Relaxed structures: Mg4Pd3In

In Mg4Pd3In, one Mg atom in 16 was replaced by Al, Ag or Sn. All runs used one cell of 32 atoms, in which the atoms and the lattice relaxed.

Mg4Pd3In (P4/mmm), relaxed in r2SCAN:
{"group": "P4/mmm", "cell": {"a": 4.418, "c": 7.025}, "sites": [["In", "1d", 0.5, 0.5, 0.5], ["Mg", "4i", 0, 0.5, 0.2278], ["Pd", "1a", 0, 0, 0], ["Pd", "1b", 0, 0, 0.5], ["Pd", "1c", 0.5, 0.5, 0]]}

Mg4Pd3In (P4/mmm), relaxed in PBEsol:
{"group": "P4/mmm", "cell": {"a": 4.39, "c": 7.021}, "sites": [["In", "1d", 0.5, 0.5, 0.5], ["Mg", "4i", 0, 0.5, 0.2282], ["Pd", "1a", 0, 0, 0], ["Pd", "1b", 0, 0, 0.5], ["Pd", "1c", 0.5, 0.5, 0]]}

Mg4Pd3In (P4/mmm), relaxed in HSE06:
{"group": "P4/mmm", "cell": {"a": 4.435, "c": 7.046}, "sites": [["In", "1d", 0.5, 0.5, 0.5], ["Mg", "4i", 0, 0.5, 0.2273], ["Pd", "1a", 0, 0, 0], ["Pd", "1b", 0, 0, 0.5], ["Pd", "1c", 0.5, 0.5, 0]]}

Mg4Pd3In (P4/mmm), relaxed in HISS:
{"group": "P4/mmm", "cell": {"a": 4.438, "c": 7.033}, "sites": [["In", "1d", 0.5, 0.5, 0.5], ["Mg", "4i", 0, 0.5, 0.2275], ["Pd", "1a", 0, 0, 0], ["Pd", "1b", 0, 0, 0.5], ["Pd", "1c", 0.5, 0.5, 0]]}

Al substituting for Mg in Mg4Pd3In (P4/mmm), 1 in 16, relaxed in r2SCAN:
32
Lattice="0 8.8248 0 -8.8331 0 0 4.4166 4.4124 6.9974" pbc="T T T"
Pd -6.666 2.206 0.045
Pd -2.167 2.206 0.045
Pd -6.637 6.619 0.022
Pd -2.196 6.619 0.022
Pd 0 0.052 0.074
Pd 0 4.36 0.074
Al 0 2.206 1.522
Mg -4.417 2.206 1.591
Mg -6.608 4.413 1.6
Mg -2.225 4.413 1.6
Mg -4.417 6.619 1.589
Mg 0 6.619 1.626
Mg -6.608 8.824 1.6
Mg -2.225 8.824 1.6
Pd 0 4.228 3.359
Pd 0 9.009 3.359
In -2.189 2.206 3.485
In 2.189 2.206 3.485
Pd -4.417 4.385 3.506
In -6.604 6.619 3.494
In -2.229 6.619 3.494
Pd -4.417 8.852 3.506
Mg -2.212 4.413 5.409
Mg 2.212 4.413 5.409
Mg -4.417 6.619 5.393
Mg 0 6.619 5.377
Mg -2.212 8.824 5.409
Mg 2.212 8.824 5.409
Mg -4.417 11.031 5.428
Mg 0 11.031 5.44
Pd 0 4.429 6.996
Pd 0 8.808 6.996

Al substituting for Mg in Mg4Pd3In (P4/mmm), 1 in 16, relaxed in PBEsol:
32
Lattice="0 8.7712 0 -8.7796 0 0 4.3898 4.3856 6.9935" pbc="T T T"
Pd -6.625 2.193 0.043
Pd -2.154 2.193 0.043
Pd -6.595 6.578 0.022
Pd -2.184 6.578 0.022
Pd 0 0.051 0.076
Pd 0 4.334 0.076
Al 0 2.193 1.519
Mg -4.39 2.193 1.592
Mg -6.565 4.387 1.603
Mg -2.215 4.387 1.603
Mg -4.39 6.578 1.591
Mg 0 6.578 1.628
Mg -6.565 8.769 1.603
Mg -2.215 8.769 1.603
Pd 0 4.204 3.356
Pd 0 8.953 3.356
In -2.179 2.193 3.484
In 2.179 2.193 3.484
Pd -4.39 4.354 3.503
In -6.565 6.578 3.492
In -2.215 6.578 3.492
Pd -4.39 8.803 3.503
Mg -2.199 4.386 5.404
Mg 2.199 4.386 5.404
Mg -4.39 6.578 5.384
Mg 0 6.578 5.372
Mg -2.199 8.771 5.404
Mg 2.199 8.771 5.404
Mg -4.39 10.964 5.427
Mg 0 10.964 5.432
Pd 0 4.401 6.993
Pd 0 8.756 6.993

Al substituting for Mg in Mg4Pd3In (P4/mmm), 1 in 16, relaxed in HSE06:
32
Lattice="0 8.8565 0 -8.8583 0 0 4.4291 4.4282 7.029" pbc="T T T"
Pd -6.687 2.214 0.048
Pd -2.171 2.214 0.048
Pd -6.656 6.642 0.023
Pd -2.202 6.642 0.023
Pd 0 0.057 0.08
Pd 0 4.371 0.08
Al 0 2.214 1.521
Mg -4.429 2.214 1.593
Mg -6.627 4.43 1.603
Mg -2.232 4.43 1.603
Mg -4.429 6.642 1.586
Mg 0 6.642 1.63
Mg -6.627 8.854 1.603
Mg -2.232 8.854 1.603
Pd 0 4.227 3.361
Pd 0 9.058 3.361
In -2.196 2.214 3.499
In 2.196 2.214 3.499
Pd -4.429 4.393 3.524
In -6.619 6.642 3.51
In -2.239 6.642 3.51
Pd -4.429 8.892 3.524
Mg -2.22 4.43 5.44
Mg 2.22 4.43 5.44
Mg -4.429 6.642 5.424
Mg 0 6.642 5.407
Mg -2.22 8.855 5.44
Mg 2.22 8.855 5.44
Mg -4.429 11.071 5.462
Mg 0 11.071 5.469
Pd 0 4.446 7.026
Pd 0 8.839 7.026

Al substituting for Mg in Mg4Pd3In (P4/mmm), 1 in 16, relaxed in HISS:
32
Lattice="0 8.8616 0 -8.8618 0 0 4.4309 4.4308 7.0123" pbc="T T T"
Pd -6.661 6.646 0.023
Pd -2.2 6.646 0.023
Pd 0 0.057 0.08
Pd -6.69 2.215 0.051
Pd -2.172 2.215 0.051
Pd 0 4.374 0.08
Al 0 2.215 1.52
Mg -4.431 2.215 1.593
Mg -6.633 4.433 1.6
Mg -2.229 4.433 1.6
Mg -4.431 6.646 1.581
Mg 0 6.646 1.629
Mg -6.633 8.86 1.6
Mg -2.229 8.86 1.6
Pd 0 4.231 3.36
Pd 0 9.062 3.36
In -2.19 2.215 3.487
In 2.19 2.215 3.487
Pd -4.431 4.399 3.515
In -6.619 6.646 3.501
In -2.243 6.646 3.501
Pd -4.431 8.893 3.515
Mg -2.221 4.433 5.424
Mg 2.221 4.433 5.424
Mg -4.431 6.646 5.415
Mg 0 6.646 5.389
Mg -2.221 8.86 5.424
Mg 2.221 8.86 5.424
Mg -4.431 11.077 5.442
Mg 0 11.077 5.457
Pd 0 4.45 7.009
Pd 0 8.842 7.009

Ag substituting for Mg in Mg4Pd3In (P4/mmm), 1 in 16, relaxed in r2SCAN:
32
Lattice="0 8.7904 0 -8.7555 0 0 4.3778 4.3952 7.1092" pbc="T T T"
Pd -4.378 4.387 0.029
Pd -6.578 6.593 0.005
Pd -2.178 6.593 0.005
Pd -4.378 8.799 0.029
Mg -6.615 4.372 1.604
Mg -2.14 4.372 1.604
Mg -4.378 6.593 1.613
Mg 0 6.593 1.599
Mg -6.615 8.814 1.604
Mg -2.14 8.814 1.604
Mg -4.378 2.198 1.651
Ag 0 2.198 1.706
In -2.119 2.198 3.545
In 2.119 2.198 3.545
Pd -4.378 4.42 3.533
In -2.182 6.593 3.548
In 2.182 6.593 3.548
Pd -4.378 8.765 3.533
Pd 0 4.451 3.622
Pd 0 8.735 3.622
Mg -4.378 10.988 5.439
Mg -2.181 4.394 5.486
Mg 2.181 4.394 5.486
Mg -4.378 6.593 5.505
Mg 0 6.593 5.507
Mg -2.181 8.792 5.486
Mg 2.181 8.792 5.486
Mg 0 10.988 5.549
Pd -4.378 4.375 7.046
Pd -4.378 8.811 7.046
Pd -2.172 6.593 7.083
Pd 2.172 6.593 7.083

Ag substituting for Mg in Mg4Pd3In (P4/mmm), 1 in 16, relaxed in PBEsol:
32
Lattice="0 8.5435 0 -8.4954 0 0 4.2477 4.2718 7.4513" pbc="T T T"
Pd -4.248 4.267 0.025
Pd -6.378 6.408 0.013
Pd -2.117 6.408 0.013
Pd -4.248 8.548 0.025
Mg -4.248 2.136 1.695
Mg -6.431 4.232 1.672
Mg -2.065 4.232 1.672
Mg -4.248 6.408 1.684
Mg 0 6.408 1.656
Mg -6.431 8.583 1.672
Mg -2.065 8.583 1.672
Ag 0 2.136 1.806
In -2.075 2.136 3.722
In 2.075 2.136 3.722
Pd -4.248 4.275 3.703
In -2.109 6.408 3.71
In 2.109 6.408 3.71
Pd -4.248 8.54 3.703
Pd 0 4.315 3.79
Pd 0 8.5 3.79
Mg -4.248 6.408 5.743
Mg -4.248 10.679 5.743
Mg -2.114 4.27 5.761
Mg 2.114 4.27 5.761
Mg 0 6.408 5.786
Mg -2.114 8.545 5.761
Mg 2.114 8.545 5.761
Mg 0 10.679 5.812
Pd -4.248 4.276 7.396
Pd -2.128 6.408 7.422
Pd 2.128 6.408 7.422
Pd -4.248 8.539 7.396

Ag substituting for Mg in Mg4Pd3In (P4/mmm), 1 in 16, relaxed in HSE06:
32
Lattice="0 8.836 0 -8.7967 0 0 4.3983 4.418 7.1214" pbc="T T T"
Pd -4.398 4.405 0.03
Pd -6.612 6.627 0.003
Pd -2.184 6.627 0.003
Pd -4.398 8.849 0.03
Mg -6.652 4.392 1.599
Mg -2.145 4.392 1.599
Mg -4.398 6.627 1.603
Mg 0 6.627 1.607
Mg -6.652 8.862 1.599
Mg -2.145 8.862 1.599
Mg -4.398 2.209 1.666
Ag 0 2.209 1.693
In -2.11 2.209 3.55
In 2.11 2.209 3.55
Pd -4.398 4.458 3.541
Pd -4.398 8.796 3.541
Pd 0 4.481 3.633
In -6.593 6.627 3.558
In -2.204 6.627 3.558
Pd 0 8.773 3.633
Mg -4.398 11.045 5.432
Mg -2.19 4.415 5.499
Mg 2.19 4.415 5.499
Mg 0 6.627 5.51
Mg -2.19 8.839 5.499
Mg 2.19 8.839 5.499
Mg -4.398 6.627 5.553
Mg 0 11.045 5.574
Pd -4.398 4.377 7.05
Pd -4.398 8.877 7.05
Pd -2.163 6.627 7.091
Pd 2.163 6.627 7.091

Ag substituting for Mg in Mg4Pd3In (P4/mmm), 1 in 16, relaxed in HISS:
32
Lattice="0 8.8489 0 -8.8108 0 0 4.4054 4.4245 7.0944" pbc="T T T"
Pd -4.405 4.413 0.029
Pd -6.622 6.637 0.003
Pd -2.189 6.637 0.003
Pd -4.405 8.86 0.029
Mg -6.662 4.399 1.595
Mg -2.149 4.399 1.595
Mg -4.405 6.637 1.6
Mg 0 6.637 1.604
Mg -6.662 8.875 1.595
Mg -2.149 8.875 1.595
Mg -4.405 2.212 1.663
Ag 0 2.212 1.69
In -2.112 2.212 3.535
In 2.112 2.212 3.535
Pd -4.405 4.47 3.529
In -6.602 6.637 3.546
In -2.209 6.637 3.546
Pd -4.405 8.804 3.529
Pd 0 4.489 3.618
Pd 0 8.785 3.618
Mg -4.405 11.061 5.408
Mg -2.194 4.421 5.475
Mg 2.194 4.421 5.475
Mg -4.405 6.637 5.536
Mg 0 6.637 5.488
Mg -2.194 8.852 5.475
Mg 2.194 8.852 5.475
Mg 0 11.061 5.549
Pd -4.405 4.38 7.023
Pd -4.405 8.893 7.023
Pd -2.165 6.637 7.064
Pd 2.165 6.637 7.064

Sn substituting for Mg in Mg4Pd3In (P4/mmm), 1 in 16, relaxed in r2SCAN:
32
Lattice="0 8.872 0 -8.8981 0 0 4.4491 4.436 7.0059" pbc="T T T"
Pd 0 0.026 0.032
Pd 0 4.41 0.032
Pd -6.651 6.654 0.01
Pd -2.247 6.654 0.01
Mg -4.449 2.218 1.508
Mg -6.641 4.439 1.591
Mg -2.257 4.439 1.591
Mg -4.449 6.654 1.602
Mg 0 6.654 1.598
Mg -6.641 8.869 1.591
Mg -2.257 8.869 1.591
Sn 0 2.218 1.671
Pd -4.449 4.405 3.499
Pd 0 4.425 3.473
In -2.217 6.654 3.501
In 2.217 6.654 3.501
Pd -4.449 8.904 3.499
Pd 0 8.883 3.473
In -6.532 11.09 3.546
In -2.366 11.09 3.546
Mg -2.224 4.441 5.415
Mg 2.224 4.441 5.415
Mg -4.449 6.654 5.361
Mg 0 6.654 5.394
Mg -2.224 8.867 5.415
Mg 2.224 8.867 5.415
Mg 0 11.09 5.375
Mg -4.449 11.09 5.527
Pd 0 4.417 6.976
Pd -2.237 6.654 6.981
Pd 2.237 6.654 6.981
Pd 0 8.891 6.976

Sn substituting for Mg in Mg4Pd3In (P4/mmm), 1 in 16, relaxed in PBEsol:
32
Lattice="0 8.7941 0 -8.8088 0 0 4.4044 4.3971 7.0493" pbc="T T T"
Pd 0 0.032 0.031
Pd 0 4.365 0.031
Pd -6.579 6.596 0.007
Pd -2.23 6.596 0.007
Mg -4.404 2.199 1.519
Mg -6.574 4.401 1.603
Mg -2.235 4.401 1.603
Mg -4.404 6.596 1.622
Mg 0 6.596 1.595
Mg -6.574 8.79 1.603
Mg -2.235 8.79 1.603
Sn 0 2.199 1.688
Pd -4.404 4.366 3.52
Pd 0 4.392 3.49
In -2.184 6.596 3.522
In 2.184 6.596 3.522
Pd -4.404 8.825 3.52
Pd 0 8.799 3.49
In -6.463 10.993 3.568
In -2.346 10.993 3.568
Mg -2.202 4.402 5.447
Mg 2.202 4.402 5.447
Mg -4.404 6.596 5.386
Mg 0 6.596 5.437
Mg -2.202 8.789 5.447
Mg 2.202 8.789 5.447
Mg 0 10.993 5.398
Mg -4.404 10.993 5.563
Pd -2.22 6.596 7.03
Pd 2.22 6.596 7.03
Pd 0 8.816 7.022
Pd 0 13.169 7.022

Sn substituting for Mg in Mg4Pd3In (P4/mmm), 1 in 16, relaxed in HSE06:
32
Lattice="0 8.8943 0 -8.9273 0 0 4.4636 4.4472 7.0359" pbc="T T T"
Pd 0 4.422 0.05
Pd -6.675 6.671 0.009
Pd -2.252 6.671 0.009
Pd 0 8.92 0.05
Mg -4.464 2.224 1.501
Mg -6.661 4.45 1.59
Mg -2.266 4.45 1.59
Mg -4.464 6.671 1.584
Mg 0 6.671 1.612
Mg -6.661 8.892 1.59
Mg -2.266 8.892 1.59
Sn 0 2.224 1.685
Pd -4.464 4.428 3.512
Pd 0 4.432 3.478
In -6.686 6.671 3.52
In -2.242 6.671 3.52
Pd -4.464 8.914 3.512
Pd 0 8.909 3.478
In -6.545 11.118 3.555
In -2.382 11.118 3.555
Mg -2.234 4.452 5.445
Mg 2.234 4.452 5.445
Mg -4.464 6.671 5.413
Mg 0 6.671 5.412
Mg -2.234 8.89 5.445
Mg 2.234 8.89 5.445
Mg 0 11.118 5.396
Mg -4.464 11.118 5.564
Pd 0 4.43 6.996
Pd -2.243 6.671 7.013
Pd 2.243 6.671 7.013
Pd 0 8.912 6.996

Sn substituting for Mg in Mg4Pd3In (P4/mmm), 1 in 16, relaxed in HISS:
32
Lattice="0 8.8959 0 -8.9376 0 0 4.4688 4.448 7.0152" pbc="T T T"
Pd -6.685 6.672 0.011
Pd -2.252 6.672 0.011
Pd 0 4.422 0.053
Pd 0 8.921 0.053
Mg -4.469 2.224 1.506
Mg -6.673 4.449 1.587
Mg -2.265 4.449 1.587
Mg -4.469 6.672 1.579
Mg 0 6.672 1.614
Mg -6.673 8.895 1.587
Mg -2.265 8.895 1.587
Sn 0 2.224 1.677
Pd -4.469 4.429 3.501
Pd 0 4.422 3.463
In -6.69 6.672 3.512
In -2.248 6.672 3.512
Pd -4.469 8.915 3.501
Pd 0 8.921 3.463
In -6.565 11.12 3.54
In -2.372 11.12 3.54
Mg -2.236 4.452 5.427
Mg 2.236 4.452 5.427
Mg -4.469 6.672 5.4
Mg 0 6.672 5.391
Mg -2.236 8.892 5.427
Mg 2.236 8.892 5.427
Mg 0 11.12 5.383
Mg -4.469 11.12 5.539
Pd 0 4.433 6.977
Pd -2.245 6.672 6.993
Pd 2.245 6.672 6.993
Pd 0 8.911 6.977
